Relaxed structures: BaTeO3

Films of BaTeO3 with (001) faces were cut to different thicknesses. Each has the bulk's composition, and bare surfaces. The in-plane lattice was held at the bulk's, and all atoms relaxed.

The (001) surface of BaTeO3 (P21/m), 6.8 Å film, relaxed in r2SCAN (VASP):
10
Lattice="4.6228 0 0 0 5.9366 0 0 0 18.317" pbc="T T F"
Te 0.106 4.452 6.688
O 1.968 4.452 6.796
O 4.459 3.032 7.89
O 4.459 5.873 7.89
Ba 2.205 1.484 8.047
Ba 4.399 4.452 10.27
O 2.145 0.063 10.427
O 2.145 2.905 10.427
O 0.013 1.484 11.521
Te 1.875 1.484 11.629

The (001) surface of BaTeO3 (P21/m), 6.8 Å film, relaxed in PBEsol (VASP):
10
Lattice="4.5088 0 0 0 5.9485 0 0 0 18.317" pbc="T T F"
Te 0.061 4.461 6.684
O 1.948 4.461 6.723
O 4.348 3.031 7.911
O 4.348 5.892 7.911
Ba 2.137 1.487 8.074
Ba 4.305 4.461 10.243
O 2.093 0.057 10.406
O 2.093 2.918 10.406
Te 1.872 1.487 11.633
O 4.493 1.487 11.594

The (001) surface of BaTeO3 (P21/m), 13.5 Å film, relaxed in r2SCAN (VASP):
20
Lattice="4.6228 0 0 0 5.9366 0 0 0 25.075" pbc="T T F"
Te 0.089 4.452 6.687
O 1.955 4.452 6.751
Ba 2.204 1.484 7.938
O 4.46 3.026 7.884
O 4.46 5.879 7.884
O 2.161 0.083 10.326
O 2.161 2.885 10.326
Ba 4.424 4.452 10.34
Te 2.015 1.484 11.559
O 0.156 1.484 11.78
O 3.807 4.452 13.295
Te 1.948 4.452 13.516
Ba 4.162 1.484 14.735
O 1.802 3.052 14.749
O 1.802 5.853 14.749
Ba 1.759 4.452 17.137
O 4.126 0.058 17.191
O 4.126 2.911 17.191
O 2.007 1.484 18.324
Te 3.874 1.484 18.388

The (001) surface of BaTeO3 (P21/m), 13.5 Å film, relaxed in PBEsol (VASP):
20
Lattice="4.5088 0 0 0 5.9485 0 0 0 25.075" pbc="T T F"
Te 0.034 4.461 6.714
O 1.925 4.461 6.728
O 4.333 3.024 7.932
O 4.333 5.899 7.932
Ba 2.123 1.487 8.003
Ba 4.312 4.461 10.337
O 2.099 0.079 10.353
O 2.099 2.895 10.353
Te 1.979 1.487 11.606
O 0.099 1.487 11.845
O 3.766 4.461 13.23
Te 1.886 4.461 13.469
Ba 4.061 1.487 14.738
O 1.766 3.053 14.722
O 1.766 5.87 14.722
O 4.041 0.049 17.143
O 4.041 2.925 17.143
Ba 1.742 4.461 17.072
O 1.94 1.487 18.347
Te 3.831 1.487 18.361

The (001) surface of BaTeO3 (P21/m), 20.3 Å film, relaxed in r2SCAN (VASP):
30
Lattice="4.6228 0 0 0 5.9366 0 0 0 31.833" pbc="T T F"
Te 0.094 4.452 6.657
O 1.96 4.452 6.726
Ba 2.207 1.484 7.901
O 4.463 3.026 7.853
O 4.463 5.879 7.853
O 2.162 0.083 10.288
O 2.162 2.885 10.288
Ba 4.424 4.452 10.311
Te 2.016 1.484 11.519
O 0.156 1.484 11.737
O 3.802 4.452 13.263
Te 1.944 4.452 13.51
Ba 4.163 1.484 14.639
O 1.808 3.044 14.734
O 1.808 5.861 14.734
O 4.136 0.076 17.099
O 4.136 2.892 17.099
Ba 1.781 4.452 17.194
Te 4 1.484 18.323
O 2.142 1.484 18.57
O 1.165 4.452 20.096
Te 3.928 4.452 20.314
Ba 1.52 1.484 21.522
O 3.782 3.051 21.545
O 3.782 5.854 21.545
Ba 3.737 4.452 23.932
O 1.481 0.057 23.98
O 1.481 2.911 23.98
O 3.984 1.484 25.107
Te 1.227 1.484 25.176

The (001) surface of BaTeO3 (P21/m), 20.3 Å film, relaxed in PBEsol (VASP):
30
Lattice="4.5088 0 0 0 5.9485 0 0 0 31.833" pbc="T T F"
Te 0.018 4.461 6.712
O 1.91 4.461 6.724
O 4.318 3.024 7.931
O 4.318 5.898 7.931
Ba 2.106 1.487 7.996
O 2.082 0.078 10.347
O 2.082 2.896 10.347
Ba 4.295 4.461 10.338
Te 1.961 1.487 11.597
O 0.079 1.487 11.831
O 3.753 4.461 13.241
Te 1.87 4.461 13.493
Ba 4.047 1.487 14.677
O 1.756 3.045 14.734
O 1.756 5.878 14.734
O 4.042 0.071 17.099
O 4.042 2.904 17.099
Ba 1.75 4.461 17.156
Te 3.927 1.487 18.34
O 2.045 1.487 18.592
O 1.21 4.461 20.002
Te 3.837 4.461 20.236
Ba 1.502 1.487 21.495
O 3.716 3.052 21.486
O 3.716 5.87 21.486
Ba 3.691 4.461 23.837
O 1.48 0.05 23.902
O 1.48 2.924 23.902
Te 1.27 1.487 25.121
O 3.888 1.487 25.109
